Relaxed structures: AgCuHgSnS4

Biaxial strain was applied to AgCuHgSnS4 in the (100) plane. Positive strain is tensile. The atoms and the rest of the lattice relaxed, so that the only stress is the imposed one.

AgCuHgSnS4 (I-4), relaxed in vdW-DF2 (VASP):
{"group": "I-4", "cell": {"a": 5.991, "c": 11.558}, "sites": [["Ag", "2a", 0, 0, 0], ["Cu", "2b", 0, 0, 0.5], ["Hg", "2d", 0, 0.5, 0.75], ["S", "8g", 0.2172, 0.2446, 0.3829], ["Sn", "2c", 0, 0.5, 0.25]]}

AgCuHgSnS4 (I-4), relaxed in r2SCAN+D3(BJ) (our DFT code):
{"group": "I-4", "cell": {"a": 5.707, "c": 11.071}, "sites": [["Ag", "2a", 0, 0, 0], ["Cu", "2b", 0, 0, 0.5], ["Hg", "2d", 0, 0.5, 0.75], ["S", "8g", 0.2203, 0.2424, 0.3827], ["Sn", "2c", 0, 0.5, 0.25]]}

AgCuHgSnS4 (I-4), +0.5% biaxial strain in the (100) plane, relaxed in r2SCAN (our DFT code):
{"group": "C2", "cell": {"a": 8.104, "b": 11.202, "c": 5.696, "beta": 134.64}, "sites": [["Ag", "2a", 0, 0.9994, 0], ["Cu", "2a", 0, 0.5004, 0], ["Hg", "2b", 0, 0.7504, 0.5], ["S", "4c", 0.2193, 0.3822, 0.4617], ["S", "4c", 0.2428, 0.6178, 0.0227], ["Sn", "2b", 0, 0.2497, 0.5]]}

AgCuHgSnS4 (I-4), +0.5% biaxial strain in the (100) plane, relaxed in PBEsol (our DFT code):
{"group": "C2", "cell": {"a": 8.021, "b": 11.116, "c": 5.637, "beta": 134.64}, "sites": [["Ag", "2a", 0, 0.9996, 0], ["Cu", "2a", 0, 0.5003, 0], ["Hg", "2b", 0, 0.7504, 0.5], ["S", "4c", 0.2233, 0.3845, 0.4645], ["S", "4c", 0.2414, 0.6155, 0.0174], ["Sn", "2b", 0, 0.2497, 0.5]]}

AgCuHgSnS4 (I-4), +0.5% biaxial strain in the (100) plane, relaxed in vdW-DF2 (VASP):
{"group": "C2", "cell": {"a": 8.464, "b": 11.613, "c": 5.95, "beta": 134.65}, "sites": [["Ag", "2a", 0, 0.9993, 0], ["Cu", "2a", 0, 0.5005, 0], ["Hg", "2b", 0, 0.7504, 0.5], ["S", "4c", 0.2167, 0.3828, 0.4611], ["S", "4c", 0.2448, 0.6172, 0.0273], ["Sn", "2b", 0, 0.2498, 0.5]]}

AgCuHgSnS4 (I-4), +0.5% biaxial strain in the (100) plane, relaxed in r2SCAN+D3(BJ) (our DFT code):
{"group": "C2", "cell": {"a": 8.061, "b": 11.126, "c": 5.665, "beta": 134.64}, "sites": [["Ag", "2a", 0, 0.9993, 0], ["Cu", "2a", 0, 0.5005, 0], ["Hg", "2b", 0, 0.7505, 0.5], ["S", "4c", 0.2198, 0.3826, 0.462], ["S", "4c", 0.2425, 0.6175, 0.0218], ["Sn", "2b", 0, 0.2497, 0.5]]}

AgCuHgSnS4 (I-4), +0.5% biaxial strain in the (100) plane, relaxed in HSE06 (our DFT code):
{"group": "C2", "cell": {"a": 8.091, "b": 11.352, "c": 5.689, "beta": 134.66}, "sites": [["Ag", "2a", 0, 0.9999, 0], ["Cu", "2a", 0, 0.5, 0], ["Hg", "2b", 0, 0.2497, 0.5], ["S", "4c", 0.2212, 0.6211, 0.9762], ["S", "4c", 0.245, 0.379, 0.4663], ["Sn", "2b", 0, 0.7502, 0.5]]}

AgCuHgSnS4 (I-4), +1% biaxial strain in the (100) plane, relaxed in r2SCAN (our DFT code):
{"group": "C2", "cell": {"a": 8.094, "b": 11.257, "c": 5.655, "beta": 134.29}, "sites": [["Ag", "2a", 0, 0.9987, 0], ["Cu", "2a", 0, 0.5009, 0], ["Hg", "2b", 0, 0.7509, 0.5], ["S", "4c", 0.2189, 0.3821, 0.461], ["S", "4c", 0.2429, 0.618, 0.0224], ["Sn", "2b", 0, 0.2495, 0.5]]}

AgCuHgSnS4 (I-4), +1% biaxial strain in the (100) plane, relaxed in PBEsol (our DFT code):
{"group": "C2", "cell": {"a": 8.012, "b": 11.171, "c": 5.596, "beta": 134.28}, "sites": [["Ag", "2a", 0, 0.9988, 0], ["Cu", "2a", 0, 0.5008, 0], ["Hg", "2b", 0, 0.7508, 0.5], ["S", "4c", 0.2227, 0.3844, 0.4638], ["S", "4c", 0.2416, 0.6156, 0.0172], ["Sn", "2b", 0, 0.2494, 0.5]]}

AgCuHgSnS4 (I-4), +1% biaxial strain in the (100) plane, relaxed in vdW-DF2 (VASP):
{"group": "C2", "cell": {"a": 8.456, "b": 11.671, "c": 5.909, "beta": 134.3}, "sites": [["Ag", "2a", 0, 0.9986, 0], ["Cu", "2a", 0, 0.501, 0], ["Hg", "2b", 0, 0.7507, 0.5], ["S", "4c", 0.2163, 0.3826, 0.4605], ["S", "4c", 0.2451, 0.6174, 0.0271], ["Sn", "2b", 0, 0.2495, 0.5]]}

AgCuHgSnS4 (I-4), +1% biaxial strain in the (100) plane, relaxed in r2SCAN+D3(BJ) (our DFT code):
{"group": "C2", "cell": {"a": 8.051, "b": 11.181, "c": 5.623, "beta": 134.28}, "sites": [["Ag", "2a", 0, 0.9985, 0], ["Cu", "2a", 0, 0.501, 0], ["Hg", "2b", 0, 0.751, 0.5], ["S", "4c", 0.2192, 0.3824, 0.4613], ["S", "4c", 0.2427, 0.6176, 0.0216], ["Sn", "2b", 0, 0.2494, 0.5]]}

AgCuHgSnS4 (I-4), +1% biaxial strain in the (100) plane, relaxed in HSE06 (our DFT code):
{"group": "C2", "cell": {"a": 8.084, "b": 11.408, "c": 5.649, "beta": 134.32}, "sites": [["Ag", "2a", 0, 0.9991, 0], ["Cu", "2a", 0, 0.5007, 0], ["Hg", "2b", 0, 0.7505, 0.5], ["S", "4c", 0.2207, 0.3787, 0.4653], ["S", "4c", 0.2455, 0.6213, 0.0238], ["Sn", "2b", 0, 0.2497, 0.5]]}

AgCuHgSnS4 (I-4), +1.5% biaxial strain in the (100) plane, relaxed in r2SCAN (our DFT code):
{"group": "C2", "cell": {"a": 8.085, "b": 11.313, "c": 5.614, "beta": 133.93}, "sites": [["Ag", "2a", 0, 0.9981, 0], ["Cu", "2a", 0, 0.5013, 0], ["Hg", "2b", 0, 0.7513, 0.5], ["S", "4c", 0.2184, 0.382, 0.4605], ["S", "4c", 0.2431, 0.6181, 0.0223], ["Sn", "2b", 0, 0.2492, 0.5]]}

AgCuHgSnS4 (I-4), +1.5% biaxial strain in the (100) plane, relaxed in PBEsol (our DFT code):
{"group": "C2", "cell": {"a": 8.003, "b": 11.226, "c": 5.555, "beta": 133.93}, "sites": [["Ag", "2a", 0, 0.9984, 0], ["Cu", "2a", 0, 0.5012, 0], ["Hg", "2b", 0, 0.7512, 0.5], ["S", "4c", 0.2223, 0.3843, 0.4632], ["S", "4c", 0.2417, 0.6158, 0.0169], ["Sn", "2b", 0, 0.2491, 0.5]]}

AgCuHgSnS4 (I-4), +1.5% biaxial strain in the (100) plane, relaxed in vdW-DF2 (VASP):
{"group": "C2", "cell": {"a": 8.448, "b": 11.729, "c": 5.869, "beta": 133.96}, "sites": [["Ag", "2a", 0, 0.9979, 0], ["Cu", "2a", 0, 0.5015, 0], ["Hg", "2b", 0, 0.751, 0.5], ["S", "4c", 0.2159, 0.3825, 0.4598], ["S", "4c", 0.2452, 0.6176, 0.027], ["Sn", "2b", 0, 0.2493, 0.5]]}

AgCuHgSnS4 (I-4), +1.5% biaxial strain in the (100) plane, relaxed in r2SCAN+D3(BJ) (our DFT code):
{"group": "C2", "cell": {"a": 8.041, "b": 11.237, "c": 5.581, "beta": 133.91}, "sites": [["Ag", "2a", 0, 0.9978, 0], ["Cu", "2a", 0, 0.5014, 0], ["Hg", "2b", 0, 0.7514, 0.5], ["S", "4c", 0.2188, 0.3823, 0.4606], ["S", "4c", 0.2429, 0.6178, 0.0213], ["Sn", "2b", 0, 0.2491, 0.5]]}

AgCuHgSnS4 (I-4), +1.5% biaxial strain in the (100) plane, relaxed in HSE06 (our DFT code):
{"group": "C2", "cell": {"a": 8.077, "b": 11.465, "c": 5.61, "beta": 133.97}, "sites": [["Ag", "2a", 0, 0.9987, 0], ["Cu", "2a", 0, 0.5009, 0], ["Hg", "2b", 0, 0.7507, 0.5], ["S", "4c", 0.2204, 0.3785, 0.465], ["S", "4c", 0.2458, 0.6216, 0.0239], ["Sn", "2b", 0, 0.2496, 0.5]]}

AgCuHgSnS4 (I-4), +1.5% biaxial strain in the (100) plane, other dimensions held, relaxed in r2SCAN (our DFT code):
{"group": "C2", "cell": {"a": 8.174, "b": 11.313, "c": 5.737, "beta": 134.57}, "sites": [["Ag", "2a", 0, 0.0007, 0], ["Cu", "2a", 0, 0.4995, 0], ["Hg", "2b", 0, 0.2495, 0.5], ["S", "4c", 0.2184, 0.6183, 0.9757], ["S", "4c", 0.2431, 0.3817, 0.4624], ["Sn", "2b", 0, 0.7503, 0.5]]}

AgCuHgSnS4 (I-4), +1.5% biaxial strain in the (100) plane, other dimensions held, relaxed in PBEsol (our DFT code):
{"group": "C2", "cell": {"a": 8.091, "b": 11.226, "c": 5.679, "beta": 134.57}, "sites": [["Ag", "2a", 0, 0.0002, 0], ["Cu", "2a", 0, 0.4998, 0], ["Hg", "2b", 0, 0.2496, 0.5], ["S", "4c", 0.2226, 0.6159, 0.9809], ["S", "4c", 0.2417, 0.3841, 0.4648], ["Sn", "2b", 0, 0.7503, 0.5]]}

AgCuHgSnS4 (I-4), +1.5% biaxial strain in the (100) plane, other dimensions held, relaxed in vdW-DF2 (VASP):
{"group": "C2", "cell": {"a": 8.537, "b": 11.729, "c": 5.991, "beta": 134.57}, "sites": [["Ag", "2a", 0, 0.0008, 0], ["Cu", "2a", 0, 0.4994, 0], ["Hg", "2b", 0, 0.2496, 0.5], ["S", "4c", 0.2158, 0.6177, 0.9711], ["S", "4c", 0.2453, 0.3823, 0.4621], ["Sn", "2b", 0, 0.7502, 0.5]]}

AgCuHgSnS4 (I-4), +1.5% biaxial strain in the (100) plane, other dimensions held, relaxed in r2SCAN+D3(BJ) (our DFT code):
{"group": "C2", "cell": {"a": 8.132, "b": 11.237, "c": 5.707, "beta": 134.57}, "sites": [["Ag", "2a", 0, 0.0008, 0], ["Cu", "2a", 0, 0.4994, 0], ["Hg", "2b", 0, 0.2495, 0.5], ["S", "4c", 0.2189, 0.618, 0.9764], ["S", "4c", 0.2429, 0.382, 0.4628], ["Sn", "2b", 0, 0.7503, 0.5]]}

AgCuHgSnS4 (I-4), +1.5% biaxial strain in the (100) plane, other dimensions held, relaxed in HSE06 (our DFT code):
{"group": "C2", "cell": {"a": 8.16, "b": 11.465, "c": 5.727, "beta": 134.57}, "sites": [["Ag", "2a", 0, 0.0004, 0], ["Cu", "2a", 0, 0.4997, 0], ["Hg", "2b", 0, 0.2497, 0.5], ["S", "4c", 0.2203, 0.622, 0.9748], ["S", "4c", 0.2459, 0.378, 0.4667], ["Sn", "2b", 0, 0.7502, 0.5]]}
